Relaxed structures: AuAsTe

Films of AuAsTe with (100) faces were cut to different thicknesses. Each has the bulk's composition, and bare surfaces. Indices refer to the conventional cell of the ordered crystal (C2/m). The in-plane lattice was held at the bulk's, and all atoms relaxed.

The (100) surface of AuAsTe (C2/m), 5.7 Å film, relaxed in r2SCAN (VASP):
6
Lattice="3.8583 0 0 0 6.9727 0 0 0 16.3482" pbc="T T F"
Te 0 5.375 5.607
As 1.929 3.889 6.789
Au 0 0.138 7.588
Au 1.929 5.287 8.76
As 0 1.536 9.559
Te 1.929 0.05 10.741

The (100) surface of AuAsTe (C2/m), 5.7 Å film, relaxed in PBEsol (VASP):
6
Lattice="3.767 0 0 0 6.7736 0 0 0 16.3482" pbc="T T F"
Te 0 5.135 5.672
As 1.884 3.617 6.867
Au 0 0.154 7.578
Au 1.884 5.117 8.77
As 0 1.653 9.481
Te 1.884 0.135 10.676

The (100) surface of AuAsTe (C2/m), 17.2 Å film, relaxed in r2SCAN (VASP):
18
Lattice="3.8583 0 0 0 6.9727 0 0 0 27.8221" pbc="T T F"
Te 0 5.041 5.907
As 1.929 3.452 6.919
Au 0 0.287 7.302
As 0 1.714 9.289
Au 1.929 3.846 9.365
Te 1.929 6.809 9.966
Te 1.929 3.89 12.088
Au 1.929 6.884 12.644
As 0 2.034 12.726
As 1.929 0.296 15.096
Au 0 2.418 15.178
Te 0 5.412 15.734
Te 0 2.493 17.856
As 1.929 0.615 18.533
Au 0 5.456 18.457
Au 1.929 2.043 20.52
As 0 5.85 20.903
Te 1.929 4.261 21.915

The (100) surface of AuAsTe (C2/m), 17.2 Å film, relaxed in PBEsol (VASP):
18
Lattice="3.767 0 0 0 6.7736 0 0 0 27.8221" pbc="T T F"
Te 0 4.964 5.998
As 1.884 3.311 7.008
Au 0 0.436 7.36
As 0 1.853 9.37
Au 1.884 3.821 9.444
Te 1.884 6.619 9.936
Te 1.884 3.86 12.143
Au 1.884 6.677 12.617
As 0 1.917 12.741
As 1.884 0.346 15.081
Au 0 2.359 15.205
Te 0 5.177 15.679
Te 0 2.418 17.886
Au 0 5.215 18.378
As 1.884 0.41 18.452
Au 1.884 1.827 20.462
As 0 5.726 20.814
Te 1.884 4.073 21.824

The (100) surface of AuAsTe (C2/m), 22.9 Å film, relaxed in r2SCAN (VASP):
24
Lattice="3.8583 0 0 0 6.9727 0 0 0 33.559" pbc="T T F"
Te 0 4.96 5.93
As 1.929 3.373 6.947
Au 0 0.216 7.309
As 0 1.639 9.301
Au 1.929 3.764 9.394
Te 1.929 6.727 9.962
Te 1.929 3.816 12.118
Au 1.929 6.831 12.633
As 0 1.958 12.769
As 1.929 0.217 15.088
Au 0 2.335 15.233
Te 0 5.322 15.631
Te 0 2.433 17.928
Au 0 5.42 18.326
As 1.929 0.565 18.471
As 0 5.796 20.79
Au 1.929 0.924 20.926
Te 1.929 3.939 21.441
Te 1.929 1.028 23.597
Au 1.929 3.991 24.165
As 0 6.116 24.258
Au 0 0.566 26.25
As 1.929 4.381 26.613
Te 0 2.795 27.629

The (100) surface of AuAsTe (C2/m), 22.9 Å film, relaxed in PBEsol (VASP):
24
Lattice="3.767 0 0 0 6.7736 0 0 0 33.559" pbc="T T F"
Te 0 4.934 6.017
As 1.884 3.284 7.033
Au 0 0.413 7.369
As 0 1.828 9.379
Au 1.884 3.793 9.471
Te 1.884 6.59 9.938
Te 1.884 3.84 12.168
Au 1.884 6.667 12.614
As 0 1.898 12.788
As 1.884 0.308 15.084
Au 0 2.311 15.256
Te 0 5.135 15.63
Te 0 2.398 17.929
Au 0 5.222 18.303
As 1.884 0.451 18.475
As 0 5.636 20.771
Au 1.884 0.866 20.945
Te 1.884 3.694 21.391
Te 1.884 0.943 23.621
Au 1.884 3.74 24.088
As 0 5.705 24.18
Au 0 0.347 26.19
As 1.884 4.249 26.526
Te 0 2.599 27.542
